Relaxed structures: Au3InSnBi

Shear strain was applied to Au3InSnBi between [11-20] and [1-100]. The strain is the decrease of the right angle between them, in hundredths of a radian. Only the atoms relaxed in the strained cells.

Au3InSnBi (R3), relaxed in HSE06:
{"group": "R3", "cell": {"a": 6.604, "c": 11.154}, "sites": [["Au", "9b", 0.081, 0.6726, 0.835], ["Bi", "3a", 0, 0, 0.6612], ["In", "3a", 0, 0, 0.378], ["Sn", "3a", 0, 0, 0.9557]]}

Au3InSnBi (R3), relaxed in HISS+SOC:
{"group": "R3", "cell": {"a": 6.59, "c": 11.122}, "sites": [["Au", "9b", 0.0853, 0.6749, 0.8353], ["Bi", "3a", 0, 0, 0.6607], ["In", "3a", 0, 0, 0.379], ["Sn", "3a", 0, 0, 0.9544]]}

Au3InSnBi (R3), +1.8% shear strain between [11-20] and [1-100], relaxed in r2SCAN:
6
Lattice="3.3087 1.93 -3.7334 -0.0342 -3.8008 -3.7334 -3.2745 1.8708 -3.7334" pbc="T T T"
Sn -0.011 -0.008 -10.712
Bi -0.005 -0.013 -7.399
Au -0.886 -2.344 -5.623
Au 2.472 0.462 -5.624
Au -1.582 1.917 -5.616
In 0.013 -0.013 -4.228

Au3InSnBi (R3), +1.8% shear strain between [11-20] and [1-100], relaxed in PBEsol:
6
Lattice="3.2609 1.9022 -3.7387 -0.0337 -3.7459 -3.7387 -3.2272 1.8438 -3.7387" pbc="T T T"
Sn -0.014 -0.01 -10.73
Bi -0.004 -0.012 -7.43
Au -0.87 -2.304 -5.625
Au 2.431 0.46 -5.628
Au -1.56 1.879 -5.614
In 0.017 -0.013 -4.229

Au3InSnBi (R3), +1.8% shear strain between [11-20] and [1-100], relaxed in HSE06:
6
Lattice="3.3195 1.9363 -3.718 -0.0343 -3.8132 -3.718 -3.2852 1.8769 -3.718" pbc="T T T"
Sn -0.014 -0.007 -10.66
Bi -0.005 -0.017 -7.375
Au -0.898 -2.364 -5.6
Au 2.497 0.467 -5.599
Au -1.597 1.934 -5.589
In 0.016 -0.013 -4.216

Au3InSnBi (R3), +1.8% shear strain between [11-20] and [1-100], relaxed in HISS+SOC:
6
Lattice="3.313 1.9325 -3.7067 -0.0343 -3.8057 -3.7067 -3.2787 1.8732 -3.7067" pbc="T T T"
Sn -0.013 -0.005 -10.612
Bi -0.002 -0.018 -7.348
Au -0.896 -2.385 -5.585
Au 2.514 0.477 -5.581
Au -1.616 1.942 -5.578
In 0.013 -0.012 -4.215

Au3InSnBi (R3), +3.6% shear strain between [11-20] and [1-100], relaxed in r2SCAN:
6
Lattice="3.3258 1.9597 -3.7334 -0.0684 -3.8008 -3.7334 -3.2574 1.8412 -3.7334" pbc="T T T"
Sn -0.022 -0.013 -10.712
Bi -0.011 -0.028 -7.401
Au -0.912 -2.34 -5.627
Au 2.481 0.497 -5.624
Au -1.561 1.912 -5.61
In 0.025 -0.028 -4.227

Au3InSnBi (R3), +3.6% shear strain between [11-20] and [1-100], relaxed in PBEsol:
6
Lattice="3.2778 1.9314 -3.7387 -0.0674 -3.7459 -3.7387 -3.2104 1.8146 -3.7387" pbc="T T T"
Sn -0.029 -0.018 -10.73
Bi -0.009 -0.026 -7.432
Au -0.897 -2.298 -5.63
Au 2.441 0.496 -5.631
Au -1.54 1.873 -5.605
In 0.035 -0.027 -4.229

Au3InSnBi (R3), +3.6% shear strain between [11-20] and [1-100], relaxed in HSE06:
6
Lattice="3.3367 1.9661 -3.718 -0.0686 -3.8132 -3.718 -3.268 1.8472 -3.718" pbc="T T T"
Sn -0.028 -0.013 -10.663
Bi -0.009 -0.035 -7.375
Au -0.924 -2.356 -5.603
Au 2.503 0.505 -5.601
Au -1.576 1.926 -5.583
In 0.034 -0.027 -4.215

Au3InSnBi (R3), +3.6% shear strain between [11-20] and [1-100], relaxed in HISS+SOC:
6
Lattice="3.3301 1.9622 -3.7067 -0.0685 -3.8057 -3.7067 -3.2616 1.8435 -3.7067" pbc="T T T"
Sn -0.028 -0.008 -10.613
Bi -0.005 -0.038 -7.351
Au -0.922 -2.378 -5.589
Au 2.522 0.515 -5.581
Au -1.595 1.936 -5.572
In 0.027 -0.026 -4.214

Au3InSnBi (R3), +5.4% shear strain between [11-20] and [1-100], relaxed in r2SCAN:
6
Lattice="3.3429 1.9893 -3.7334 -0.1026 -3.8008 -3.7334 -3.2403 1.8115 -3.7334" pbc="T T T"
Sn -0.033 -0.016 -10.713
Bi -0.017 -0.042 -7.403
Au -0.938 -2.336 -5.631
Au 2.489 0.531 -5.622
Au -1.537 1.907 -5.606
In 0.036 -0.043 -4.226

Au3InSnBi (R3), +5.4% shear strain between [11-20] and [1-100], relaxed in PBEsol:
6
Lattice="3.2946 1.9606 -3.7387 -0.1011 -3.7459 -3.7387 -3.1935 1.7854 -3.7387" pbc="T T T"
Sn -0.044 -0.025 -10.731
Bi -0.013 -0.038 -7.434
Au -0.924 -2.293 -5.635
Au 2.451 0.531 -5.632
Au -1.52 1.868 -5.596
In 0.05 -0.042 -4.228

Au3InSnBi (R3), +5.4% shear strain between [11-20] and [1-100], relaxed in HSE06:
6
Lattice="3.3538 1.9958 -3.718 -0.103 -3.8132 -3.718 -3.2509 1.8174 -3.718" pbc="T T T"
Sn -0.043 -0.021 -10.665
Bi -0.012 -0.051 -7.377
Au -0.952 -2.35 -5.608
Au 2.51 0.542 -5.604
Au -1.555 1.921 -5.573
In 0.052 -0.042 -4.213

Au3InSnBi (R3), +5.4% shear strain between [11-20] and [1-100], relaxed in HISS+SOC:
6
Lattice="3.3473 1.9919 -3.7067 -0.1028 -3.8057 -3.7067 -3.2445 1.8139 -3.7067" pbc="T T T"
Sn -0.043 -0.01 -10.616
Bi -0.01 -0.054 -7.353
Au -0.949 -2.373 -5.596
Au 2.531 0.549 -5.578
Au -1.571 1.932 -5.565
In 0.041 -0.043 -4.212
